Relaxed structures from a DFT study of Bi on Ge's site in Ge (Fd-3m)

They can include metastable forms, forms that only their symmetry keeps from distorting, and reference structures, such as a clean host or a free molecule. Many lattices were held, and may come from another functional.

A supercell with the defect (1 Bi and 63 Ge atoms, charge +1), relaxed in r2SCAN:
64
Lattice="0 0 11.3609 0 -11.3609 0 11.3609 0 0" pbc="T T T"
Bi 0.71 -10.652 0.71
Ge 6.391 -10.651 0.709
Ge 3.588 -7.773 0.725
Ge 9.194 -7.773 0.693
Ge 0.71 -4.97 0.709
Ge 6.391 -4.971 0.71
Ge 3.589 -2.168 0.694
Ge 9.193 -2.168 0.725
Ge 4.98 -9.23 2.13
Ge 2.129 -6.379 2.13
Ge 7.795 -6.374 2.137
Ge 4.987 -3.565 2.137
Ge 10.651 -3.559 2.13
Ge 7.8 -0.709 2.13
Ge 10.518 -9.095 2.264
Ge 2.264 -0.842 2.265
Ge 9.194 -10.666 3.586
Ge 3.59 -10.636 3.588
Ge 0.727 -7.773 3.587
Ge 6.39 -7.808 3.553
Ge 3.555 -4.972 3.553
Ge 9.229 -4.97 3.553
Ge 0.695 -2.168 3.587
Ge 6.393 -2.134 3.553
Ge 2.13 -9.23 4.981
Ge 7.795 -9.224 4.987
Ge 4.971 -6.389 4.972
Ge 10.645 -6.374 4.987
Ge 2.136 -3.565 4.987
Ge 7.809 -3.551 4.972
Ge 4.987 -0.716 4.987
Ge 10.65 -0.709 4.981
Ge 0.71 -10.651 6.39
Ge 6.391 -10.651 6.39
Ge 3.554 -7.808 6.389
Ge 9.227 -7.807 6.391
Ge 0.711 -4.97 6.39
Ge 6.391 -4.971 6.389
Ge 3.555 -2.134 6.391
Ge 9.227 -2.134 6.389
Ge 4.985 -9.224 7.795
Ge 10.65 -9.23 7.801
Ge 2.135 -6.375 7.796
Ge 7.808 -6.389 7.809
Ge 4.971 -3.552 7.81
Ge 10.644 -3.565 7.795
Ge 2.129 -0.709 7.801
Ge 7.793 -0.715 7.795
Ge 3.587 -10.667 9.193
Ge 9.193 -10.636 9.192
Ge 0.693 -7.774 9.193
Ge 6.392 -7.807 9.226
Ge 3.554 -4.97 9.227
Ge 9.226 -4.971 9.226
Ge 0.726 -2.167 9.193
Ge 6.389 -2.135 9.226
Ge 2.262 -9.096 10.518
Ge 10.516 -0.842 10.518
Ge 4.986 -6.374 10.646
Ge 7.793 -3.566 10.646
Ge 7.8 -9.23 10.651
Ge 10.649 -6.379 10.651
Ge 2.13 -3.559 10.651
Ge 4.98 -0.709 10.651

A supercell with the defect (1 Bi and 215 Ge atoms, charge +1), relaxed in r2SCAN:
216
Lattice="0 0 17.0413 0 -17.0413 0 17.0413 0 0" pbc="T T T"
Bi 0.711 -16.332 0.709
Ge 6.405 -16.332 0.709
Ge 12.058 -16.332 0.709
Ge 9.231 -13.488 0.709
Ge 3.595 -13.448 0.725
Ge 14.868 -13.448 0.694
Ge 0.711 -10.638 0.709
Ge 6.407 -10.636 0.712
Ge 12.056 -10.636 0.707
Ge 3.554 -7.811 0.709
Ge 9.231 -7.811 0.709
Ge 14.908 -7.811 0.709
Ge 0.711 -4.985 0.709
Ge 6.407 -4.987 0.707
Ge 12.056 -4.987 0.712
Ge 3.595 -2.175 0.694
Ge 14.868 -2.175 0.725
Ge 9.231 -2.134 0.709
Ge 4.986 -14.912 2.13
Ge 10.645 -14.907 2.134
Ge 2.128 -12.054 2.13
Ge 7.813 -12.067 2.132
Ge 13.463 -12.043 2.138
Ge 4.973 -9.227 2.132
Ge 10.643 -9.223 2.134
Ge 16.327 -9.225 2.134
Ge 2.133 -6.395 2.134
Ge 7.817 -6.397 2.134
Ge 13.487 -6.393 2.132
Ge 4.997 -3.577 2.138
Ge 10.647 -3.553 2.132
Ge 16.332 -3.566 2.13
Ge 7.815 -0.713 2.134
Ge 13.474 -0.708 2.13
Ge 16.192 -14.772 2.27
Ge 2.268 -0.848 2.27
Ge 3.595 -16.316 3.594
Ge 9.231 -16.332 3.553
Ge 14.868 -16.348 3.594
Ge 6.397 -13.487 3.554
Ge 12.064 -13.488 3.553
Ge 0.726 -13.448 3.594
Ge 3.556 -10.646 3.554
Ge 9.231 -10.649 3.552
Ge 14.908 -10.643 3.553
Ge 0.711 -7.811 3.553
Ge 6.394 -7.812 3.552
Ge 12.069 -7.811 3.552
Ge 3.555 -4.979 3.553
Ge 9.232 -4.974 3.552
Ge 14.907 -4.977 3.554
Ge 0.695 -2.175 3.594
Ge 6.399 -2.134 3.553
Ge 12.066 -2.136 3.554
Ge 2.128 -14.912 4.988
Ge 7.813 -14.91 4.975
Ge 13.463 -14.903 4.998
Ge 4.972 -12.068 4.973
Ge 10.647 -12.066 4.975
Ge 16.323 -12.043 4.998
Ge 2.13 -9.227 4.975
Ge 7.81 -9.23 4.973
Ge 13.486 -9.226 4.975
Ge 4.974 -6.393 4.975
Ge 10.65 -6.39 4.973
Ge 16.33 -6.393 4.975
Ge 2.137 -3.577 4.998
Ge 7.813 -3.554 4.975
Ge 13.488 -3.551 4.973
Ge 4.997 -0.717 4.998
Ge 10.647 -0.71 4.975
Ge 16.332 -0.708 4.988
Ge 0.711 -16.332 6.404
Ge 6.407 -16.329 6.406
Ge 12.056 -16.335 6.406
Ge 3.556 -13.487 6.396
Ge 9.231 -13.489 6.392
Ge 14.908 -13.488 6.398
Ge 0.713 -10.636 6.406
Ge 6.393 -10.65 6.391
Ge 12.07 -10.65 6.392
Ge 3.554 -7.812 6.392
Ge 9.231 -7.811 6.391
Ge 14.909 -7.811 6.392
Ge 0.708 -4.987 6.406
Ge 6.393 -4.973 6.392
Ge 12.07 -4.973 6.391
Ge 3.555 -2.134 6.398
Ge 9.232 -2.134 6.392
Ge 14.907 -2.136 6.396
Ge 4.973 -14.91 7.815
Ge 10.643 -14.907 7.818
Ge 16.327 -14.907 7.817
Ge 2.13 -12.067 7.815
Ge 7.81 -12.068 7.812
Ge 13.486 -12.066 7.815
Ge 4.972 -9.23 7.812
Ge 10.649 -9.229 7.812
Ge 16.327 -9.223 7.818
Ge 2.133 -6.397 7.818
Ge 7.811 -6.391 7.812
Ge 13.488 -6.39 7.812
Ge 4.974 -3.554 7.815
Ge 10.65 -3.552 7.812
Ge 16.33 -3.553 7.815
Ge 2.133 -0.713 7.817
Ge 7.817 -0.713 7.818
Ge 13.487 -0.71 7.815
Ge 3.554 -16.332 9.23
Ge 9.231 -16.332 9.23
Ge 14.908 -16.332 9.23
Ge 0.711 -13.488 9.23
Ge 6.394 -13.489 9.23
Ge 12.069 -13.489 9.231
Ge 9.231 -10.65 9.23
Ge 3.554 -10.649 9.23
Ge 14.909 -10.649 9.231
Ge 0.711 -7.811 9.23
Ge 6.392 -7.811 9.23
Ge 12.07 -7.811 9.23
Ge 3.554 -4.974 9.231
Ge 9.231 -4.972 9.23
Ge 14.909 -4.974 9.23
Ge 0.711 -2.134 9.23
Ge 6.394 -2.134 9.231
Ge 12.069 -2.134 9.23
Ge 2.133 -14.907 10.646
Ge 7.817 -14.907 10.644
Ge 13.487 -14.91 10.648
Ge 4.974 -12.066 10.648
Ge 16.33 -12.067 10.648
Ge 2.133 -9.223 10.644
Ge 16.327 -6.397 10.644
Ge 2.13 -3.553 10.648
Ge 13.486 -3.554 10.648
Ge 4.973 -0.71 10.648
Ge 10.643 -0.713 10.644
Ge 16.327 -0.713 10.646
Ge 10.65 -12.068 10.651
Ge 7.811 -9.229 10.65
Ge 13.488 -9.23 10.651
Ge 4.972 -6.39 10.651
Ge 10.649 -6.391 10.65
Ge 7.81 -3.552 10.651
Ge 0.711 -16.332 12.056
Ge 6.407 -16.335 12.054
Ge 12.056 -16.329 12.054
Ge 3.555 -13.488 12.062
Ge 9.232 -13.489 12.068
Ge 14.907 -13.487 12.065
Ge 0.708 -10.636 12.054
Ge 6.393 -10.65 12.068
Ge 12.07 -10.65 12.069
Ge 3.554 -7.811 12.068
Ge 9.231 -7.811 12.069
Ge 14.909 -7.812 12.068
Ge 0.713 -4.987 12.054
Ge 6.393 -4.973 12.069
Ge 12.07 -4.973 12.068
Ge 3.556 -2.136 12.065
Ge 9.231 -2.134 12.068
Ge 14.908 -2.134 12.062
Ge 4.997 -14.903 13.464
Ge 10.647 -14.91 13.488
Ge 16.332 -14.912 13.475
Ge 7.813 -12.066 13.487
Ge 13.488 -12.068 13.49
Ge 2.137 -12.043 13.464
Ge 4.974 -9.226 13.487
Ge 10.65 -9.23 13.49
Ge 16.33 -9.227 13.488
Ge 2.13 -6.393 13.488
Ge 7.81 -6.39 13.49
Ge 13.486 -6.393 13.487
Ge 4.972 -3.551 13.49
Ge 10.647 -3.554 13.487
Ge 16.323 -3.577 13.464
Ge 2.128 -0.708 13.475
Ge 7.813 -0.71 13.488
Ge 13.463 -0.717 13.464
Ge 3.595 -16.348 14.866
Ge 9.231 -16.332 14.907
Ge 14.868 -16.316 14.866
Ge 6.399 -13.488 14.907
Ge 12.066 -13.487 14.906
Ge 0.695 -13.448 14.866
Ge 3.555 -10.643 14.907
Ge 9.232 -10.649 14.908
Ge 14.907 -10.646 14.906
Ge 0.711 -7.811 14.907
Ge 6.394 -7.811 14.908
Ge 12.069 -7.812 14.908
Ge 3.556 -4.977 14.906
Ge 9.231 -4.974 14.908
Ge 14.908 -4.979 14.907
Ge 0.726 -2.175 14.866
Ge 6.397 -2.136 14.906
Ge 12.064 -2.134 14.907
Ge 2.268 -14.772 16.193
Ge 16.192 -0.848 16.193
Ge 7.815 -14.907 16.329
Ge 13.474 -14.912 16.333
Ge 10.647 -12.067 16.331
Ge 16.332 -12.054 16.333
Ge 4.997 -12.043 16.325
Ge 2.133 -9.225 16.329
Ge 7.817 -9.223 16.329
Ge 13.487 -9.227 16.331
Ge 4.973 -6.393 16.331
Ge 10.643 -6.397 16.329
Ge 16.327 -6.395 16.329
Ge 2.128 -3.566 16.333
Ge 7.813 -3.553 16.331
Ge 13.463 -3.577 16.325
Ge 4.986 -0.708 16.333
Ge 10.645 -0.713 16.329

A supercell with the defect (1 Bi and 63 Ge atoms, charge +1), relaxed in HSE06 with r2SCAN's correction to the forces for the k-mesh:
64
Lattice="0 0 11.3504 0 -11.3504 0 11.3504 0 0" pbc="T T T"
Bi 0.711 -10.642 0.708
Ge 6.385 -10.642 0.708
Ge 3.585 -7.767 0.726
Ge 9.187 -7.769 0.692
Ge 0.71 -4.966 0.708
Ge 6.386 -4.966 0.709
Ge 3.583 -2.165 0.693
Ge 9.186 -2.165 0.724
Ge 4.976 -9.221 2.129
Ge 2.127 -6.372 2.129
Ge 7.788 -6.369 2.134
Ge 4.98 -3.561 2.135
Ge 10.64 -3.556 2.128
Ge 7.792 -0.708 2.128
Ge 10.512 -9.092 2.258
Ge 2.256 -0.836 2.259
Ge 6.385 -7.8 3.55
Ge 3.552 -4.967 3.55
Ge 9.22 -4.966 3.549
Ge 6.386 -2.132 3.55
Ge 9.187 -10.658 3.581
Ge 3.585 -10.625 3.584
Ge 0.727 -7.767 3.583
Ge 0.694 -2.165 3.582
Ge 2.127 -9.221 4.978
Ge 7.789 -9.216 4.981
Ge 4.966 -6.383 4.967
Ge 10.635 -6.368 4.982
Ge 2.134 -3.56 4.982
Ge 7.801 -3.548 4.967
Ge 4.98 -0.714 4.982
Ge 10.64 -0.708 4.977
Ge 0.71 -10.642 6.384
Ge 6.386 -10.641 6.384
Ge 3.552 -7.8 6.383
Ge 9.22 -7.801 6.385
Ge 0.711 -4.966 6.384
Ge 6.385 -4.967 6.383
Ge 3.551 -2.132 6.385
Ge 9.219 -2.133 6.382
Ge 4.98 -9.215 7.789
Ge 10.64 -9.222 7.794
Ge 2.134 -6.368 7.79
Ge 7.801 -6.383 7.802
Ge 10.634 -3.562 7.788
Ge 4.966 -3.548 7.803
Ge 2.126 -0.708 7.794
Ge 7.787 -0.715 7.788
Ge 3.584 -10.657 9.185
Ge 9.186 -10.626 9.185
Ge 0.694 -7.768 9.185
Ge 6.386 -7.8 9.218
Ge 3.551 -4.965 9.218
Ge 9.219 -4.968 9.217
Ge 0.725 -2.165 9.185
Ge 6.383 -2.133 9.217
Ge 2.257 -9.091 10.513
Ge 10.511 -0.837 10.513
Ge 7.792 -9.222 10.642
Ge 4.981 -6.368 10.636
Ge 10.64 -6.373 10.642
Ge 2.126 -3.556 10.642
Ge 7.787 -3.561 10.635
Ge 4.974 -0.708 10.642

A supercell with the defect (1 Bi and 63 Ge atoms, charge +1), relaxed in PBEsol with r2SCAN's correction to the forces for the k-mesh:
64
Lattice="0 0 11.4023 0 -11.4023 0 11.4023 0 0" pbc="T T T"
Bi 0.712 -10.692 0.71
Ge 6.413 -10.69 0.712
Ge 3.602 -7.801 0.73
Ge 9.228 -7.803 0.695
Ge 0.713 -4.989 0.712
Ge 6.415 -4.989 0.712
Ge 3.6 -2.176 0.694
Ge 9.226 -2.177 0.729
Ge 4.998 -9.263 2.139
Ge 2.137 -6.401 2.139
Ge 7.824 -6.398 2.145
Ge 5.003 -3.577 2.145
Ge 10.689 -3.572 2.139
Ge 7.826 -0.711 2.138
Ge 10.558 -9.131 2.271
Ge 2.27 -0.843 2.272
Ge 3.602 -10.672 3.601
Ge 9.228 -10.708 3.598
Ge 0.732 -7.802 3.6
Ge 6.415 -7.836 3.566
Ge 3.568 -4.99 3.566
Ge 9.262 -4.989 3.566
Ge 0.696 -2.176 3.6
Ge 6.416 -2.142 3.566
Ge 2.137 -9.263 5.001
Ge 7.824 -9.257 5.004
Ge 4.989 -6.412 4.99
Ge 10.683 -6.397 5.005
Ge 2.144 -3.577 5.005
Ge 7.837 -3.564 4.99
Ge 5.003 -0.718 5.005
Ge 10.688 -0.711 5
Ge 0.713 -10.69 6.413
Ge 6.415 -10.689 6.412
Ge 3.568 -7.836 6.413
Ge 9.263 -7.836 6.413
Ge 0.714 -4.989 6.413
Ge 6.415 -4.989 6.413
Ge 3.568 -2.142 6.414
Ge 9.261 -2.142 6.412
Ge 5.003 -9.257 7.825
Ge 10.689 -9.263 7.83
Ge 2.144 -6.396 7.825
Ge 7.837 -6.412 7.838
Ge 4.989 -3.563 7.838
Ge 10.682 -3.578 7.824
Ge 2.136 -0.712 7.829
Ge 7.822 -0.718 7.824
Ge 3.601 -10.708 9.226
Ge 9.226 -10.673 9.225
Ge 0.697 -7.802 9.226
Ge 0.731 -2.177 9.226
Ge 6.416 -7.836 9.26
Ge 3.568 -4.988 9.26
Ge 9.261 -4.99 9.259
Ge 6.413 -2.142 9.26
Ge 2.27 -9.13 10.558
Ge 10.553 -0.846 10.556
Ge 7.827 -9.264 10.691
Ge 5.004 -6.397 10.685
Ge 10.688 -6.402 10.691
Ge 2.137 -3.573 10.69
Ge 7.822 -3.578 10.684
Ge 4.997 -0.712 10.69
